Triclinic NaNiOF2 from first principles

The starting structure is that of NaBOF2 (C2/c), with B replaced by Ni.

VASP relaxed the atoms and the lattice in PBE+U, with PBE PAW potentials (O, F, Na_pv, Ni_pv), a 520 eV cutoff, Gaussian smearing of 0.05 eV, U = 6.2 eV on Ni d and 4×4×2 k-points along the computed cell's own vectors. r2SCAN was run once at that geometry, with no U, from the same starting spins. The spins are collinear and spin–orbit coupling is left out, so no moment has an orbital part. An atom's moment is the part within a sphere round it, so the atoms' moments needn't add up to the cell's. In a test, such moments on V to Ni lay typically 0.2 to 0.4 μB from measured ordered moments. In a test, a search of spin orders like the one below ended with antiparallel spins for three in four known antiferromagnets, and with parallel ones for seven in eight ferromagnets.

Computing times, on virtual CPUs of a shared server
Method | k-points | Work | Runs | Total CPU time
PBE+U (VASP) | 4×4×2 | 1 cell of 30 atoms, relaxed | 29 | 51 h
r2SCAN (VASP) | 4×4×2 | 1 cell of 30 atoms, fixed geometry | 1 | 6.4 h
A total includes any relaxation, mostly from another method's geometry, and further runs for band edges, spin states, other properties or references, whose cells and meshes can differ.

The PBE+U formation energy is against the pure elements, each relaxed by the same method but with no U on Ni. It includes the fitted corrections of Wang et al. (2021) that the Materials Project uses: −0.687 eV for each O, −0.462 eV for each F and −2.541 eV for each Ni. In a test on known compounds, such values lay typically 0.05 eV per atom from measured enthalpies, and over 0.18 in one case of ten. It doesn't show whether the crystal is stable against other compounds.

The crystal is triclinic (P-1). Its 30-atom cell in extended XYZ format, in Å:
30
Lattice="6.7681 -3.7955 0.1361 6.7765 3.8102 0.1284 -4.0801 -0.0138 9.1209" pbc="T T T"
O 7.324 1.56 2.289
O 4.23 1.547 2.56
O 2.141 -1.559 7.097
O 5.235 -1.546 6.825
O 5.756 -1.11 2.409
O 3.709 1.111 6.976
F 8.251 -0.879 3.693
F 3.262 -0.851 1.115
F 1.214 0.88 5.692
F 6.202 0.852 8.27
F -0.703 -0.298 3.772
F 12.198 -0.296 1.046
F 10.167 0.298 5.613
F -2.733 0.297 8.339
F 8.213 -0.692 0.662
F 3.269 -0.689 4.144
F 1.252 0.693 8.723
F 6.195 0.689 5.241
Na 3.388 1.905 0.064
Na 1.344 -1.905 4.628
Na 6.308 -1.997 4.669
Na 5.188 -2.004 0.149
Na 3.157 1.997 4.716
Na 4.276 2.005 9.236
Ni 5.757 2.509 2.408
Ni 3.707 -2.508 6.978
Ni 7.34 -0.261 2.221
Ni 4.171 -0.255 2.6
Ni 2.124 0.262 7.164
Ni 5.293 0.256 6.786

Spin moments in μB, in the same order of atoms:
PBE+U: 0.44 −0.02 −0.44 0.02 0.00 0.00 0.11 −0.10 −0.11 0.10 0.12 0.12 −0.12 −0.12 0.11 −0.10 −0.11 0.10 0.00 0.00 0.00 0.00 0.00 0.00 2.14 −2.14 2.12 −2.09 −2.12 2.09
r2SCAN: 0.51 −0.02 −0.51 0.02 0.00 0.00 0.13 −0.12 −0.13 0.12 0.15 0.15 −0.15 −0.15 0.14 −0.12 −0.14 0.12 0.00 0.00 0.00 0.00 0.00 0.00 1.96 −1.96 1.95 −1.90 −1.95 1.90

Net spin moment of the 30-atom cell: PBE+U gives 0.00 μB, r2SCAN gives 0.00 μB
Formation energy: PBE+U gives −1.897 eV/atom
Volume: PBE+U gives 15.80 Å³ per atom

In PBE+U the state given has antiparallel spins that cancel, and a gap at the computed k-points. Its spins started with sizes of 1 μB on Ni. The crystal was first relaxed from a start with parallel spins, and two other patterns of signs were then tried at that geometry. The lower lay 56 meV per atom of Ni below the first state, so it was relaxed in its turn and is the one given. The first had parallel spins, with a net moment of 18.00 μB for this cell. An order that wasn't tried may lie lower. The relaxation kept the symmetry of the atoms and their starting spins. Any distortions of under 0.02 Å were then averaged out. The crystal started in the space group C2/c and ended in P-1. That change may belong to this one state at 0 K, and need not be seen in a sample.